Relaxed structures: Ge2Si2C

Films of Ge2Si2C with (010) faces were cut to different thicknesses. Each has the bulk's composition, and bare surfaces. Indices refer to the conventional cell of the ordered crystal (Cm). The in-plane lattice was held at the bulk's, and all atoms relaxed.

Ge2Si2C (Cm), relaxed in r2SCAN:
{"group": "Cm", "cell": {"a": 12.069, "b": 3.62, "c": 8.837, "beta": 119.4}, "sites": [["C", "2a", 0.0045, 0, 0.7628], ["C", "2a", 0.0863, 0.5, 0.1246], ["Ge", "2a", 0.086, 0.5, 0.8971], ["Ge", "2a", 0.173, 0, 0.2547], ["Ge", "2a", 0.32, 0.5, 0.6985], ["Ge", "2a", 0.4029, 0, 0.3624], ["Si", "2a", 0.0045, 0, 0.548], ["Si", "2a", 0.1952, 0, 0.5391], ["Si", "2a", 0.3039, 0.5, 0.9549], ["Si", "2a", 0.4236, 0, 0.1081]]}

Ge2Si2C (Cm), relaxed in PBEsol:
{"group": "Cm", "cell": {"a": 12.051, "b": 3.603, "c": 8.821, "beta": 119.39}, "sites": [["C", "2a", 0.4132, 0, 0.8756], ["C", "2a", 0.4947, 0.5, 0.2351], ["Ge", "2a", 0.0975, 0.5, 0.6375], ["Ge", "2a", 0.1791, 0, 0.301], ["Ge", "2a", 0.3283, 0.5, 0.7484], ["Ge", "2a", 0.4147, 0, 0.1036], ["Si", "2a", 0.0754, 0.5, 0.8909], ["Si", "2a", 0.1969, 0, 0.0452], ["Si", "2a", 0.3058, 0.5, 0.4633], ["Si", "2a", 0.4944, 0.5, 0.4494]]}

Ge2Si2C (Cm), relaxed in r2SCAN+rVV10:
{"group": "Cm", "cell": {"a": 12.046, "b": 3.61, "c": 8.819, "beta": 119.41}, "sites": [["C", "2a", 0.4135, 0, 0.8754], ["C", "2a", 0.4953, 0.5, 0.2366], ["Ge", "2a", 0.0972, 0.5, 0.6377], ["Ge", "2a", 0.1798, 0, 0.3015], ["Ge", "2a", 0.3271, 0.5, 0.7458], ["Ge", "2a", 0.4141, 0, 0.103], ["Si", "2a", 0.0763, 0.5, 0.8916], ["Si", "2a", 0.1964, 0, 0.0453], ["Si", "2a", 0.305, 0.5, 0.4615], ["Si", "2a", 0.4954, 0.5, 0.4516]]}

The (010) surface of Ge2Si2C (Cm), 3.6 Å film, relaxed in r2SCAN:
20
Lattice="10.9122 -0.0015 0 -2.3587 8.5174 0 0 0 14.8016" pbc="T T F"
Ge 8.417 4.956 5.796
Si 6.88 1.077 6.005
Si 2.383 3.083 6.117
Ge 6.828 3.347 6.838
C -1.322 8.208 7.062
Ge 0.834 1.573 7.157
Si 8.295 6.95 7.176
C 3.395 6.455 7.284
Ge 8.713 0.816 7.389
Si -1.067 3.986 7.362
Ge 2.078 5.075 7.413
Si 3.21 8.244 7.439
C 10.03 2.195 7.517
Si 4.018 2.692 7.625
Ge 5.111 5.831 7.645
C 5.314 3.948 7.74
Ge 0.193 7.607 7.964
Si 6.66 7.341 8.684
Si 0.245 5.336 8.797
Ge 4.141 0.698 9.006

The (010) surface of Ge2Si2C (Cm), 3.6 Å film, relaxed in PBEsol:
20
Lattice="10.8953 0 0 -2.3538 8.5015 0 0 0 14.8016" pbc="T T F"
Ge 8.383 4.958 5.765
Si 6.843 1.071 5.994
Si 2.383 3.09 6.092
Ge 6.841 3.331 6.869
C -1.314 8.192 7.047
Ge 0.849 1.575 7.155
Si 8.287 6.932 7.185
Si -1.065 3.986 7.331
C 3.389 6.443 7.308
Ge 8.7 0.805 7.364
Ge 2.075 5.056 7.437
C 10.014 2.192 7.494
Si 3.206 8.236 7.471
Si 4.017 2.681 7.616
Ge 5.12 5.826 7.647
C 5.311 3.941 7.754
Ge 0.216 7.582 7.932
Si 6.654 7.341 8.709
Si 0.218 5.322 8.808
Ge 4.113 0.707 9.037

The (010) surface of Ge2Si2C (Cm), 3.6 Å film, relaxed in r2SCAN+rVV10:
20
Lattice="10.8881 0 0 -2.3523 8.4997 0 0 0 14.8016" pbc="T T F"
Ge 8.401 4.949 5.795
Si 6.868 1.075 5.996
Si 2.375 3.076 6.107
Ge 6.817 3.34 6.837
C -1.317 8.189 7.061
Ge 0.834 1.571 7.16
Si 8.275 6.935 7.18
C 3.387 6.443 7.274
Ge 8.691 0.813 7.393
Si -1.064 3.983 7.369
Ge 2.071 5.063 7.409
Si 3.203 8.232 7.432
C 10.007 2.193 7.528
Si 4.007 2.685 7.621
Ge 5.102 5.821 7.642
C 5.304 3.939 7.74
Ge 0.197 7.59 7.964
Si 6.643 7.325 8.694
Si 0.248 5.325 8.806
Ge 4.133 0.699 9.006

The (010) surface of Ge2Si2C (Cm), 5.4 Å film, relaxed in r2SCAN:
30
Lattice="10.9122 -0.0015 0 -2.3587 8.5174 0 0 0 16.6032" pbc="T T F"
Ge 8.685 4.636 6.011
Si 7.319 1.204 6.074
Si 2.633 2.813 6.057
Ge 2.187 5.085 6.667
C -1.533 8.305 6.688
Ge 6.638 3.4 6.839
C 3.575 6.355 6.755
Si 8.289 6.901 6.756
Ge 0.623 1.67 6.885
Si 3.459 8.14 6.949
Ge 4.044 0.55 8.302
Ge 8.453 1.147 8.302
C 10.168 2.234 8.302
Si 3.615 2.932 8.302
C 5.286 3.889 8.302
Si 9.57 4.052 8.302
Si 0.45 5.555 8.302
Ge 4.75 5.852 8.302
Si 6.617 7.317 8.302
Ge -0.436 7.84 8.302
Ge 0.623 1.67 9.718
Si 3.459 8.14 9.654
Ge 6.638 3.4 9.764
C 3.575 6.355 9.848
Si 8.289 6.901 9.847
Ge 2.187 5.085 9.937
C -1.533 8.305 9.915
Si 7.319 1.204 10.529
Si 2.633 2.813 10.546
Ge 8.685 4.636 10.592

The (010) surface of Ge2Si2C (Cm), 5.4 Å film, relaxed in PBEsol:
30
Lattice="10.8953 0 0 -2.3538 8.5015 0 0 0 16.6032" pbc="T T F"
Si 7.337 1.198 6.05
Si 2.649 2.766 6.049
Ge 8.685 4.626 6.003
Ge 2.183 5.043 6.665
C -1.551 8.287 6.705
C 3.558 6.333 6.753
Si 8.262 6.869 6.81
Ge 0.619 1.674 6.896
Ge 6.637 3.385 6.853
Si 3.492 8.124 6.98
Ge 4.042 0.579 8.302
Ge 8.427 1.212 8.302
C 10.154 2.262 8.302
Si 3.594 2.959 8.302
C 5.282 3.882 8.302
Si 9.531 4.069 8.302
Si 0.45 5.549 8.302
Ge 4.724 5.835 8.302
Si 6.556 7.35 8.302
Ge -0.429 7.841 8.302
Si 3.492 8.124 9.623
Ge 0.619 1.674 9.707
Ge 6.637 3.385 9.75
Si 8.262 6.869 9.794
Ge 2.183 5.043 9.938
C 3.558 6.333 9.85
C -1.551 8.287 9.899
Si 7.337 1.198 10.554
Si 2.649 2.766 10.554
Ge 8.685 4.626 10.6

The (010) surface of Ge2Si2C (Cm), 5.4 Å film, relaxed in r2SCAN+rVV10:
30
Lattice="10.8881 0 0 -2.3523 8.4997 0 0 0 16.6032" pbc="T T F"
Ge 8.669 4.625 6.012
Si 7.309 1.203 6.072
Si 2.629 2.805 6.054
Ge 2.181 5.073 6.668
C -1.526 8.288 6.688
Ge 6.622 3.394 6.839
C 3.571 6.341 6.753
Si 8.27 6.886 6.753
Ge 0.619 1.67 6.884
Si 3.45 8.125 6.943
Ge 4.036 0.552 8.302
Ge 8.432 1.146 8.302
C 10.145 2.231 8.302
Si 3.601 2.928 8.302
C 5.274 3.882 8.302
Si 9.544 4.047 8.302
Si 0.45 5.544 8.302
Ge 4.741 5.841 8.302
Si 6.605 7.302 8.302
Ge -0.432 7.826 8.302
Ge 0.619 1.67 9.719
Si 3.45 8.125 9.66
Ge 6.622 3.394 9.764
Ge 2.181 5.073 9.936
C 3.571 6.341 9.85
Si 8.27 6.886 9.85
C -1.526 8.288 9.915
Si 7.309 1.203 10.531
Si 2.629 2.805 10.549
Ge 8.669 4.625 10.591

The (010) surface of Ge2Si2C (Cm), 7.2 Å film, relaxed in r2SCAN:
40
Lattice="10.9122 -0.0015 0 -2.3587 8.5174 0 0 0 18.4048" pbc="T T F"
Si 2.619 2.873 6.042
Si 7.28 1.257 6.106
Ge 8.723 4.58 6.134
Ge 2.194 5.113 6.759
C 3.626 6.35 6.837
Si 3.41 8.127 6.826
C -1.506 8.266 6.785
Ge 6.633 3.43 6.934
Si 8.314 6.86 6.858
Ge 0.674 1.629 6.956
Ge 4.132 0.456 8.215
Ge 8.562 1.105 8.183
Si 3.755 2.802 8.182
C 10.287 2.137 8.34
C 5.284 3.915 8.328
Si 9.756 3.953 8.301
Si 0.479 5.586 8.281
Ge 4.758 5.86 8.318
Si 6.643 7.304 8.324
Ge -0.354 7.811 8.277
Si 7.115 1.327 10.124
Ge 0.481 1.602 10.087
Si 2.366 3.046 10.081
Ge 6.281 3.551 10.128
C 3.651 6.396 10.065
C -1.352 8.174 10.077
Si 3.121 8.213 10.104
Ge 8.409 4.714 10.19
Ge 1.927 5.365 10.222
Si 8.032 7.06 10.223
Ge 4.951 5.887 11.449
Si 4.037 2.602 11.547
Ge -0.003 7.689 11.471
Ge 8.829 0.853 11.646
C 10.261 2.091 11.568
Si -0.867 3.869 11.579
C 5.129 4.007 11.62
Ge 4.446 0.322 12.271
Si 0.645 5.517 12.298
Si 6.896 7.131 12.363

The (010) surface of Ge2Si2C (Cm), 7.2 Å film, relaxed in PBEsol:
40
Lattice="10.8953 0 0 -2.3538 8.5015 0 0 0 18.4048" pbc="T T F"
Si 2.64 2.84 6.029
Si 7.275 1.265 6.088
Ge 8.74 4.543 6.17
Ge 2.196 5.077 6.772
C 3.616 6.329 6.837
C -1.532 8.254 6.766
Si 8.297 6.825 6.888
Si 3.431 8.115 6.855
Ge 0.681 1.637 6.955
Ge 6.637 3.412 6.979
Ge 4.107 0.474 8.192
Ge 8.551 1.142 8.175
Si 3.735 2.822 8.198
C 5.275 3.911 8.349
Si 0.477 5.583 8.292
Ge 4.741 5.845 8.33
Si 6.604 7.311 8.323
Ge -0.376 7.805 8.26
C 10.288 2.134 8.358
Si 9.751 3.943 8.355
C 3.663 6.384 10.047
Si 7.102 1.332 10.113
Ge 0.47 1.594 10.075
Si 2.333 3.06 10.082
Ge 6.249 3.555 10.145
C -1.349 8.162 10.056
Si 3.126 8.194 10.05
Ge 8.378 4.724 10.213
Ge 1.927 5.392 10.229
Si 8.006 7.073 10.206
Ge 4.952 5.888 11.449
Ge 0.013 7.663 11.426
Si 4.026 2.575 11.516
Si -0.84 3.864 11.55
Ge 8.82 0.826 11.633
C 10.241 2.078 11.568
C 5.092 4.003 11.639
Ge 4.469 0.292 12.235
Si 0.65 5.516 12.317
Si 6.911 7.091 12.376

The (010) surface of Ge2Si2C (Cm), 7.2 Å film, relaxed in r2SCAN+rVV10:
40
Lattice="10.8881 0 0 -2.3523 8.4997 0 0 0 18.4048" pbc="T T F"
Si 2.616 2.865 6.037
Si 7.27 1.257 6.102
Ge 8.711 4.567 6.138
Ge 2.188 5.1 6.759
C 3.621 6.335 6.835
Si 3.406 8.112 6.823
C -1.504 8.25 6.779
Ge 6.62 3.424 6.937
Si 8.295 6.844 6.858
Ge 0.671 1.629 6.954
Ge 4.121 0.457 8.212
Ge 8.542 1.107 8.183
Si 3.745 2.799 8.181
C 10.266 2.133 8.345
C 5.274 3.908 8.332
Si 9.733 3.947 8.308
Si 0.479 5.577 8.284
Ge 4.747 5.849 8.321
Si 6.628 7.29 8.327
Ge -0.356 7.797 8.275
Si 7.099 1.327 10.121
Ge 0.479 1.599 10.084
Si 2.36 3.041 10.078
Ge 6.264 3.547 10.13
C 3.646 6.383 10.06
C -1.346 8.157 10.073
Si 3.113 8.197 10.097
Ge 8.389 4.707 10.193
Ge 1.922 5.357 10.221
Si 8.013 7.049 10.224
Si 4.027 2.594 11.547
Ge 4.939 5.879 11.451
Ge 0 7.674 11.467
Ge 8.809 0.85 11.646
C 10.241 2.085 11.57
Si -0.862 3.862 11.582
C 5.116 4.001 11.626
Ge 4.443 0.317 12.267
Si 0.65 5.507 12.303
Si 6.884 7.114 12.368
